Relaxed structures from a DFT study of Ge on Sr's site in SrTiO3 (Pm-3m)

They can include metastable forms and reference structures, such as a clean host or a free molecule. Learned potentials proposed many of the starting structures, and made any amorphous part.

A periodic cell (GeO78Sr25Ti26, charge +1, atomic moments summing to 0.8 μB), relaxed in r2SCAN:
130
Lattice="11.72 3.9067 0 0 11.72 -3.9067 3.9067 0 11.72" pbc="T T T"
O 2.054 7.809 -2.012
O 7.83 9.699 -2.002
Ti 9.748 9.737 -1.963
Ti 1.914 9.771 -2.008
O 5.972 11.721 -2.029
O 11.749 13.561 -1.969
O 5.828 7.805 -1.862
O 3.942 9.836 -1.867
Ti 5.831 9.757 -1.949
O 11.718 9.847 -1.913
O 7.854 13.809 -1.938
O 1.955 11.723 -1.797
O 9.679 11.738 -1.765
Ti 9.718 13.598 -1.849
O 2.013 1.944 0.015
O 5.901 2.032 0
Sr 3.885 3.904 0.003
Sr 7.702 3.908 0.012
O 5.846 5.78 0.003
O 1.986 5.957 0.021
O 9.782 6.195 -0.002
Sr 3.906 7.802 -0.025
Sr 7.771 7.824 -0.002
Sr 11.76 7.817 -0.004
O 1.919 9.64 0.02
O 9.726 9.592 0.002
O 5.928 9.835 0.018
Sr 3.912 11.714 -0.001
Sr 7.766 11.685 0.044
Sr 11.756 11.685 0.005
O 9.819 13.926 -0.02
O 10.012 3.903 1.475
O 2.038 11.713 1.823
O 9.843 11.727 1.771
Ti 1.9 1.907 1.923
O 2.058 3.918 1.881
O 7.851 5.718 1.927
Ti 5.866 5.846 1.947
Ti 9.783 5.91 1.886
O 5.969 7.804 1.909
Ti 1.956 9.74 1.888
O 3.912 9.67 1.904
O 11.721 9.692 1.929
Ti 9.761 9.766 1.949
O 7.83 13.593 1.912
O 3.931 1.878 1.951
Ti 5.811 1.943 1.976
O 5.782 3.905 2.03
Ti 1.963 5.821 1.965
O 3.919 5.95 1.986
O 11.744 6.006 2.032
Ti 5.846 9.76 1.967
O 7.811 9.843 2.037
O 5.793 11.714 2.033
Ti 9.767 13.681 1.997
O 11.728 13.748 2.008
O 1.882 7.822 2.123
O 9.688 7.811 2.148
O 5.856 1.876 3.912
O 1.997 2.081 3.937
Sr 3.905 3.877 3.902
Sr 7.762 3.911 3.946
Sr 11.747 3.917 3.862
O 9.754 5.622 3.875
O 5.894 5.922 3.908
Sr 3.935 7.757 3.854
Sr 7.798 7.811 3.912
Sr 11.734 7.802 3.906
O 13.649 9.628 3.934
O 5.733 9.703 3.945
O 9.817 9.918 3.903
Sr 3.938 11.737 3.926
Sr 7.811 11.721 3.911
Sr 11.689 11.669 3.872
O 9.758 13.527 3.903
O 13.777 13.887 3.945
O 9.849 7.802 5.708
O 13.795 11.73 5.691
Ti 13.599 13.549 5.743
O 5.942 3.908 5.803
O 3.907 5.767 5.843
Ti 9.764 5.842 5.815
O 11.724 5.781 5.842
Ti 13.681 5.809 5.85
O 7.814 9.674 5.787
O 6.022 11.735 5.771
O 11.757 13.618 5.835
O 3.915 2.028 5.916
Ti 5.865 1.951 5.897
Ti 5.854 5.869 5.858
O 7.813 5.956 5.87
O 5.727 7.832 5.915
Ti 13.677 9.692 5.875
Ti 5.879 9.789 5.888
Ti 9.768 9.759 5.851
O 11.73 9.848 5.904
Ti 9.697 13.663 5.883
O 9.683 3.903 6.023
O 9.705 11.716 5.976
O 13.606 7.806 6.061
O 3.903 10.008 6.13
Ge 14.877 15.077 7.663
O 5.916 2.022 7.819
Sr 3.954 3.897 7.811
Sr 7.783 3.907 7.84
Sr 11.679 3.916 7.778
O 5.847 5.808 7.814
O 9.795 5.969 7.808
Sr 3.937 7.774 7.818
Sr 7.812 7.799 7.815
Sr 11.682 7.796 7.81
O 9.721 9.659 7.806
O 6.033 9.78 7.835
O 13.714 9.972 7.818
Sr 7.782 11.717 7.834
Sr 11.677 11.685 7.828
O 13.759 13.533 7.824
O 13.645 5.627 7.861
O 13.737 7.825 9.552
O 3.926 1.951 9.705
O 9.852 3.897 9.661
O 7.831 5.792 9.749
Ti 9.76 5.849 9.742
Ti 5.802 1.908 9.817
O 7.838 2.043 9.786
O 5.816 3.924 9.84
Ti 5.86 5.856 9.775
O 11.747 5.884 9.794
Ti 13.673 5.914 9.777
O 13.705 3.924 10.209

A periodic cell (GeO36Sr11Ti12, charge +2), relaxed in r2SCAN:
60
Lattice="3.9067 7.8133 3.9067 3.9067 3.9067 -7.8133 -3.9067 7.8133 -3.9067" pbc="T T T"
O 1.996 7.865 -9.618
Ti 2.016 9.691 -9.642
O 0.05 9.724 -9.468
O 1.994 15.659 -9.529
O 1.93 13.442 -7.871
Sr 0.115 7.794 -7.803
Sr 3.919 7.799 -7.794
O 2.152 10.023 -7.804
Sr 0.046 11.729 -7.817
O 1.998 15.703 -6.186
O 2.005 7.888 -6.022
O 3.941 13.69 -5.977
Ti 2.053 5.816 -5.898
O 3.9 5.987 -5.866
O -0.046 9.694 -5.942
Ti 2.029 13.665 -5.933
O -0.041 6 -5.773
Ti 2.052 9.755 -5.804
Ti -1.958 9.866 -5.812
O 0.023 13.696 -5.808
O 1.984 11.763 -5.695
O 1.91 3.951 -5.634
O 4.016 9.808 -5.62
O -2.384 7.791 -5.359
Sr 0.069 11.713 -3.997
Sr 0.015 3.952 -3.909
O 2.012 6.053 -3.905
Sr 3.919 7.798 -3.926
Sr 0.044 7.85 -3.942
O 1.865 9.643 -3.924
O -1.881 10.094 -3.924
O 6.729 10.39 -3.922
Sr 4.061 11.729 -3.937
O 5.79 13.603 -3.922
O 2.094 13.981 -3.944
O 1.876 17.359 -3.912
O -2.35 7.795 -2.507
O 0.037 13.565 -2.275
O 1.977 3.932 -2.157
O 3.987 9.793 -2.183
O 2.034 11.738 -2.186
O -0.027 5.993 -2.098
Ti 2.02 13.585 -2.12
O -0.001 2.118 -1.977
Ti 2.007 5.907 -2.03
Ti 2.07 9.749 -1.971
Ti -1.933 9.869 -2
O -0.032 9.672 -1.943
Ti 5.99 9.763 -1.856
O 2.033 7.832 -1.818
O 2.061 9.959 -0.075
O 1.827 5.714 -0.007
Sr 3.96 7.82 -0.032
Sr 0.109 7.862 -0.015
Sr 0.045 11.61 -0.031
O 1.685 13.478 -0.03
Ge 0.603 14.947 -0.013
O 1.999 7.847 1.696
Ti 2.081 5.903 1.824
Ti 2.059 9.724 1.97

A periodic cell (GeO36Sr11Ti12), relaxed in r2SCAN:
60
Lattice="3.9067 7.8133 3.9067 3.9067 3.9067 -7.8133 -3.9067 7.8133 -3.9067" pbc="T T T"
Ti 1.881 9.809 -9.811
Ti 1.875 13.638 -9.785
O 1.948 7.794 -9.727
O 0.033 9.717 -9.68
O 2.074 5.755 -7.808
Sr 3.86 7.78 -7.84
O 2.009 9.766 -7.799
Sr -0.043 11.711 -7.836
Sr 3.859 11.722 -7.84
O 1.998 13.671 -7.796
Sr 3.853 15.657 -7.842
O -1.899 7.819 -5.915
O 1.985 7.803 -5.887
Ti 5.811 9.718 -5.89
O 0.018 9.751 -5.88
Ti 1.898 9.771 -5.901
O 1.935 11.724 -5.858
Ti 1.905 13.668 -5.874
O 1.994 15.639 -5.882
Ti 1.907 5.886 -5.839
O 3.933 5.914 -5.758
O 5.847 7.836 -5.812
Ti -2.028 9.742 -5.816
O 3.932 9.818 -5.81
O 3.939 13.628 -5.82
O 1.96 2.004 -3.916
O -1.883 5.796 -3.906
O 1.933 5.818 -3.916
Sr -0.085 7.82 -3.909
Sr 3.863 7.807 -3.896
O -1.897 9.829 -3.894
O 1.946 9.753 -3.91
O 5.968 9.873 -3.9
Sr -0.022 11.712 -3.919
Sr 3.778 11.725 -3.902
Ge 7.09 11.721 -3.944
O 1.968 13.678 -3.916
Sr 3.856 15.636 -3.908
O 5.94 11.719 -2.059
O 0.031 2.046 -2.023
Ti 1.897 5.845 -1.96
O 3.915 5.906 -1.957
O 1.938 7.812 -1.984
Ti 1.892 9.763 -1.99
O 3.934 9.752 -1.964
O 0.026 13.588 -2.019
O 3.944 13.674 -1.993
O 2.022 3.925 -1.925
O 0.014 5.821 -1.944
O -1.865 7.815 -1.896
Ti 5.822 9.739 -1.907
O 0.014 9.812 -1.941
O 2.013 11.707 -1.945
Ti 1.875 13.694 -1.944
O 1.938 5.914 0.019
Sr 3.863 7.803 0.029
O 1.953 9.716 0.015
Sr 3.866 11.72 -0.006
Ti 1.912 9.813 1.908
O 2.094 7.814 2.094

A periodic cell (GeO36Sr11Ti12, charge +2), relaxed in HSE06:
60
Lattice="3.9067 7.8133 3.9067 3.9067 3.9067 -7.8133 -3.9067 7.8133 -3.9067" pbc="T T T"
O 1.998 7.782 -9.646
O 2.01 9.986 -7.947
Sr 0 11.753 -7.926
O 1.744 13.502 -7.914
Sr 3.913 7.933 -7.806
Sr 3.927 11.733 -7.762
Sr 3.886 15.629 -7.746
O 3.866 5.653 -6.437
O 1.992 7.781 -6.051
O -0.049 9.711 -6.056
Ti -1.85 9.893 -6.015
O 3.867 13.679 -6.043
O 1.889 15.577 -6.023
Ti 1.887 5.901 -5.902
O 3.86 9.781 -5.852
O 5.76 7.792 -5.762
Ti 2.012 9.836 -5.825
O 1.907 11.715 -5.774
Ti 1.923 13.743 -5.779
O 3.831 17.482 -5.757
O -0.069 5.942 -5.74
Ti 5.779 13.652 -5.732
O -2.191 7.813 -5.344
O 2.124 5.96 -4.029
O 1.839 9.673 -3.979
Sr -0.001 3.952 -3.942
Sr 0.096 7.84 -3.916
Sr 3.895 7.882 -3.877
Ge -3.086 8.665 -3.929
O 5.846 9.815 -3.935
O -1.781 9.948 -3.934
Sr 3.851 11.701 -3.887
Sr 0.049 11.759 -3.906
O 5.47 13.577 -3.941
O 2.001 13.845 -3.914
Sr 3.92 15.638 -3.945
O -2.178 7.806 -2.531
O 1.866 3.892 -2.148
O -0.049 5.934 -2.124
O 3.852 9.738 -2.076
Ti 5.916 9.848 -2.054
O 1.935 11.704 -2.108
O -0.054 13.582 -2.09
Ti -1.933 5.829 -1.978
O 3.864 5.832 -1.883
Ti 1.985 5.928 -1.93
O 1.932 7.806 -1.917
Ti 2.042 9.789 -1.867
Ti -1.842 9.904 -1.851
O -0.036 9.739 -1.807
O 5.736 11.673 -1.832
Ti 1.907 13.623 -1.816
O -0.026 1.77 -1.423
O 1.854 5.774 -0.067
Sr 3.88 7.8 0.037
O 5.651 9.573 0.039
O 2.125 9.848 0.004
O 1.847 13.327 -0.033
O 1.88 7.792 1.797
Ti 2.015 5.956 1.995

A periodic cell (GeO36Sr11Ti12, charge +1, net moment 1 μB), relaxed in HSE06:
60
Lattice="3.9067 7.8133 3.9067 3.9067 3.9067 -7.8133 -3.9067 7.8133 -3.9067" pbc="T T T"
Ti 1.873 13.609 -9.82
O 1.959 11.751 -9.593
Sr -0.019 11.721 -7.854
O 1.987 6.175 -7.79
Sr -0.012 7.841 -7.827
O 1.987 9.665 -7.777
O 2.009 13.805 -7.779
Ti 1.957 5.932 -5.972
O -1.776 7.871 -5.999
O 3.969 9.713 -5.853
Ti 1.889 9.765 -5.915
O 0.057 9.868 -5.856
O 2.047 11.748 -5.928
O 0.037 13.634 -5.899
Ti 1.9 13.641 -5.911
Ti 5.817 13.768 -5.875
O 3.956 6.031 -5.784
Ti -2.033 9.712 -5.792
O 3.936 13.742 -5.783
O 3.966 17.495 -5.849
O 1.906 7.831 -5.684
O 1.894 15.671 -5.72
O 5.903 11.761 -5.422
Ge 7.036 11.207 -4.06
Sr 0.001 11.675 -3.962
O 2.007 2.177 -3.939
O 1.947 5.679 -3.924
O -1.772 5.956 -3.87
Sr -0.018 7.815 -3.925
Sr 3.868 7.807 -3.905
O -1.88 9.731 -3.892
O 5.968 9.671 -3.888
O 1.986 9.897 -3.868
Sr 3.781 11.739 -3.899
O 1.857 13.598 -3.839
O 6.114 11.734 -2.401
O 2.067 7.838 -2.076
O -1.803 11.755 -2.058
O 0.053 1.969 -2.004
Ti 1.916 5.811 -2.041
Ti -2.022 5.915 -2.038
Ti 1.886 9.726 -1.994
O 3.957 13.569 -2
O 0.065 5.939 -1.882
O 0.038 9.704 -1.937
O 3.955 9.917 -1.921
Ti 1.953 13.679 -1.945
O 1.952 3.952 -1.792
Ti 5.79 9.705 -1.847
O 1.861 11.768 -1.808
O 0.018 13.939 -1.683
Sr -0.027 3.918 -0.083
Sr -0.035 7.811 -0.049
Sr 3.889 7.798 0.04
Sr -0.022 11.688 -0.029
Sr 3.855 11.736 0.008
O 2.056 6.047 0.062
O 1.941 9.598 0.07
Ti 1.88 5.739 1.844
O 2.045 11.733 1.827

A periodic cell (GeO36Sr11Ti12), relaxed in HSE06:
60
Lattice="3.9067 7.8133 3.9067 3.9067 3.9067 -7.8133 -3.9067 7.8133 -3.9067" pbc="T T T"
Ti 1.883 13.61 -9.833
O 0.051 9.712 -9.672
O 1.986 11.753 -9.646
Sr 3.861 11.725 -7.857
O 1.938 5.996 -7.765
O 2.002 9.733 -7.769
Sr -0.042 11.704 -7.835
O 1.993 13.736 -7.785
Sr 3.871 15.621 -7.843
Ti 1.983 5.812 -5.943
O -1.82 7.859 -5.902
Ti 1.888 9.734 -5.915
O 0.041 9.856 -5.852
O 2.031 11.754 -5.868
Ti 1.902 13.646 -5.925
O 0.037 13.664 -5.86
O 1.966 3.956 -5.79
O 3.932 5.992 -5.777
O 1.922 7.854 -5.763
Ti -2.034 9.71 -5.832
O 3.96 9.751 -5.809
O 3.946 13.707 -5.822
O 1.943 15.666 -5.832
O 5.961 11.746 -5.673
Ge 7.361 11.297 -4.332
Sr -0.004 11.694 -3.966
O 1.984 2.006 -3.899
O -1.842 5.871 -3.859
O 1.946 5.873 -3.865
Sr -0.022 7.792 -3.942
Sr 3.843 7.792 -3.897
O -1.88 9.822 -3.879
O 1.971 9.842 -3.868
O 6.005 9.876 -3.877
Sr 3.877 11.71 -3.938
O 1.924 13.662 -3.861
Sr 3.888 15.631 -3.923
O 0.045 2.005 -1.986
O -1.887 3.916 -1.966
Ti 1.896 5.831 -2.015
Ti -2.028 5.906 -2.031
O 2.027 7.849 -1.958
Ti 1.889 9.741 -2.005
O 3.949 9.83 -1.957
Ti 2.009 13.661 -1.99
O 1.959 3.949 -1.9
O 0.042 5.916 -1.887
O 0.027 9.74 -1.931
Ti 5.821 9.761 -1.894
O -1.852 11.764 -1.937
O 1.905 11.758 -1.88
O 3.91 13.651 -1.95
O 0.028 13.854 -1.807
Sr -0.057 3.877 -0.069
Sr 3.88 7.804 -0.029
O 1.963 9.72 0.044
Sr 3.894 11.724 -0.02
O 2.012 5.935 0.054
Ti 1.87 5.769 1.866
Ti 1.909 9.836 1.906

A periodic cell (GeO36Sr11Ti12, charge +2), relaxed in DD-RSH-CAM:
60
Lattice="3.9067 7.8133 3.9067 3.9067 3.9067 -7.8133 -3.9067 7.8133 -3.9067" pbc="T T T"
O 1.99 7.784 -9.652
O 2.004 9.974 -7.939
Sr 0.001 11.754 -7.938
O 1.759 13.515 -7.915
Sr 3.902 7.936 -7.811
Sr 3.929 11.722 -7.765
Sr 3.891 15.631 -7.742
O 3.875 5.655 -6.438
O 1.988 7.788 -6.034
O -0.045 9.719 -6.043
Ti -1.845 9.899 -6.011
O 3.868 13.679 -6.024
O 1.895 15.581 -6.005
Ti 1.873 5.88 -5.921
O 3.863 9.783 -5.858
O 5.772 7.795 -5.768
Ti 2.007 9.824 -5.842
O 1.913 11.721 -5.778
Ti 1.914 13.73 -5.783
O 3.834 17.486 -5.768
O -0.069 5.937 -5.748
Ti 5.776 13.642 -5.745
O -2.186 7.818 -5.33
O 2.109 5.952 -4.022
O 1.85 9.686 -3.973
Sr 3.919 15.638 -3.952
Sr -0.003 3.952 -3.949
Sr 0.101 7.829 -3.923
Sr 3.886 7.879 -3.879
Ge -3.077 8.673 -3.925
O 5.832 9.8 -3.934
O -1.784 9.945 -3.932
Sr 3.847 11.699 -3.894
Sr 0.048 11.766 -3.912
O 5.479 13.59 -3.935
O 1.985 13.833 -3.906
O -2.174 7.817 -2.529
O 1.877 3.895 -2.136
O -0.044 5.93 -2.107
O 3.855 9.742 -2.062
Ti 5.903 9.834 -2.061
O 1.939 11.707 -2.088
O -0.052 13.585 -2.073
Ti -1.951 5.818 -1.993
O 3.868 5.841 -1.892
Ti 1.973 5.925 -1.947
O 1.937 7.811 -1.924
Ti 2.034 9.783 -1.879
Ti -1.834 9.909 -1.856
O -0.029 9.747 -1.812
O 5.739 11.677 -1.844
Ti 1.895 13.62 -1.823
O -0.02 1.77 -1.414
O 1.865 5.785 -0.066
Sr 3.877 7.8 0.027
O 5.663 9.585 0.046
O 2.116 9.834 0.011
O 1.86 13.335 -0.023
O 1.878 7.794 1.815
Ti 2.005 5.95 1.989

A periodic cell (GeO36Sr11Ti12, charge +1, net moment 1 μB), relaxed in DD-RSH-CAM:
60
Lattice="3.9067 7.8133 3.9067 3.9067 3.9067 -7.8133 -3.9067 7.8133 -3.9067" pbc="T T T"
Ti 1.881 13.61 -9.82
O 1.967 11.749 -9.615
Sr -0.012 11.72 -7.85
O 1.981 6.168 -7.795
Sr -0.01 7.84 -7.819
O 1.984 9.684 -7.777
O 2.002 13.786 -7.778
Ti 1.969 5.935 -5.968
O -1.787 7.872 -5.986
O 3.968 9.713 -5.857
Ti 1.895 9.768 -5.908
O 0.058 9.86 -5.854
O 2.034 11.746 -5.913
O 0.035 13.638 -5.894
Ti 1.909 13.644 -5.9
Ti 5.828 13.77 -5.863
O 3.953 6.021 -5.791
Ti -2.025 9.723 -5.792
O 3.935 13.737 -5.79
O 3.965 17.5 -5.848
O 1.911 7.831 -5.707
O 1.899 15.668 -5.735
O 5.901 11.756 -5.426
Ge 7.012 11.203 -4.069
Sr 0.007 11.674 -3.96
O 2.007 2.157 -3.945
O 1.955 5.698 -3.927
O -1.777 5.94 -3.872
Sr -0.015 7.818 -3.922
Sr 3.864 7.798 -3.9
O -1.877 9.749 -3.895
O 5.966 9.68 -3.891
O 1.986 9.883 -3.87
Sr 3.772 11.746 -3.889
O 1.863 13.61 -3.838
O 6.098 11.729 -2.412
O 2.053 7.836 -2.063
O 0.051 1.983 -2.006
Ti 1.926 5.819 -2.037
Ti -2.015 5.913 -2.031
Ti 1.895 9.735 -1.986
O -1.819 11.754 -2.047
O 3.954 13.585 -1.996
O 0.066 5.929 -1.891
O 0.039 9.711 -1.937
O 3.958 9.898 -1.923
Ti 1.961 13.694 -1.93
O 1.956 3.952 -1.813
Ti 5.801 9.698 -1.85
O 1.869 11.767 -1.824
O 0.007 13.931 -1.681
Sr -0.027 3.916 -0.088
Sr -0.04 7.818 -0.054
Sr 3.889 7.797 0.043
Sr -0.017 11.683 -0.03
Sr 3.858 11.738 0.011
O 2.048 6.027 0.066
O 1.941 9.615 0.069
Ti 1.875 5.732 1.845
O 2.036 11.733 1.838

A periodic cell (GeO36Sr11Ti12), relaxed in DD-RSH-CAM:
60
Lattice="3.9067 7.8133 3.9067 3.9067 3.9067 -7.8133 -3.9067 7.8133 -3.9067" pbc="T T T"
Ti 1.886 13.608 -9.832
O 0.049 9.73 -9.668
O 2.012 11.748 -9.667
Sr 3.856 11.726 -7.862
O 1.927 5.978 -7.765
O 2.006 9.757 -7.767
Sr -0.042 11.701 -7.835
O 1.985 13.711 -7.783
Sr 3.874 15.611 -7.844
Ti 1.986 5.815 -5.936
O -1.843 7.861 -5.894
Ti 1.889 9.736 -5.911
O 0.04 9.837 -5.853
O 0.038 13.689 -5.852
Ti 1.909 13.653 -5.915
O 1.965 15.669 -5.851
O 1.944 3.956 -5.776
O 0.004 5.863 -5.846
O 3.933 5.967 -5.782
O 1.944 7.856 -5.786
Ti -2.028 9.717 -5.827
O 3.954 9.779 -5.804
O 2.002 11.756 -5.85
O 3.949 13.684 -5.833
O 5.981 11.74 -5.695
Ge 7.357 11.283 -4.352
Sr 0 11.69 -3.969
O 1.973 1.989 -3.898
O -1.851 5.854 -3.857
O 1.956 5.892 -3.865
Sr -0.022 7.795 -3.947
Sr 3.839 7.784 -3.9
O -1.878 9.839 -3.879
O 1.964 9.823 -3.866
O 6.009 9.895 -3.882
Sr 3.87 11.714 -3.93
O 1.935 13.68 -3.859
Sr 3.89 15.637 -3.919
O 0.045 2.033 -1.985
Ti 1.901 5.832 -2.013
Ti -2.024 5.902 -2.024
Ti 1.897 9.749 -1.998
O 3.952 9.806 -1.962
Ti 2.015 13.67 -1.981
O -1.911 3.912 -1.948
O 1.981 3.95 -1.922
O 0.043 5.892 -1.898
O 2.001 7.85 -1.943
O 0.029 9.761 -1.924
Ti 5.83 9.767 -1.889
O -1.879 11.759 -1.92
O 1.925 11.76 -1.902
O 0.021 13.834 -1.807
Sr -0.061 3.875 -0.065
O 2.004 5.915 0.049
Sr 3.883 7.804 -0.036
O 1.968 9.738 0.046
Sr 3.896 11.729 -0.02
Ti 1.861 5.761 1.861
Ti 1.916 9.835 1.915
